LaYCu2O2Te2 (P4mm)

The starting structure is a calculated one from the Open Quantum Materials Database.

We optimised the atoms and lattice with plane-wave r2SCAN in VASP, keeping the symmetry. We then ran the hybrid HSE06 (VASP) on the result. For comparison we relaxed it with PBEsol (VASP) and the machine-learned potential MACE-MPA-0.

Computing times, on virtual CPUs of a shared Intel Xeon server
Method | k-points | One run
r2SCAN (VASP) | 10×10×4 | not given
r2SCAN (GPAW) | 10×10×4 | 42 min on 8 CPUs
PBEsol (VASP) | 10×10×4 | not given
HSE06 (VASP) | 6×6×3 | not given
MACE-MPA-0 | n/a | under 1 s on 1 CPU
One run is the wall time to compute the 8-atom cell from scratch, at fixed geometry with those k-points, plus any analysis of its bands, orbitals and charges, which differs between methods.

Spin-orbit coupling is left out of the properties listed below, though the crystal holds Te.

The crystal is tetragonal (P4mm). Its primitive cell in extended XYZ format, in Å:
8
Lattice="4.0778 0 0 0 4.0778 0 0 0 9.405" pbc="T T T"
O 2.039 0 1.261
O 0 2.039 1.261
Cu 2.039 0 5.857
Cu 0 2.039 5.857
Y 2.039 2.039 2.276
Te 0 0 4.167
Te 2.039 2.039 7.54
La 0 0 0.021

La has 4 O at 2.39 Å; Y has 4 O at 2.28 Å.

Property | Method and value
Band gap (eV) | r2SCAN gives 1.50, HSE06 gives 2.03, PBEsol gives 1.21
Formation energy (eV/atom) | r2SCAN gives −2.077, PBEsol gives −1.904, MACE-MPA-0 gives −1.917
Volume per atom (Å³) | r2SCAN gives 19.55, PBEsol gives 18.84, MACE-MPA-0 gives 19.75
Bulk modulus (GPa) | MACE-MPA-0 gives 73
Harmonic-mean hole mass (m_e) | r2SCAN gives 0.46

In r2SCAN the gap is indirect; the valence edge is mainly Cu d and Te p. PBEsol in the program GPAW has no result, as it didn't converge within the allowed steps.

At 0 K, MACE-MPA-0 finds no imaginary vibration in a supercell of 32 atoms.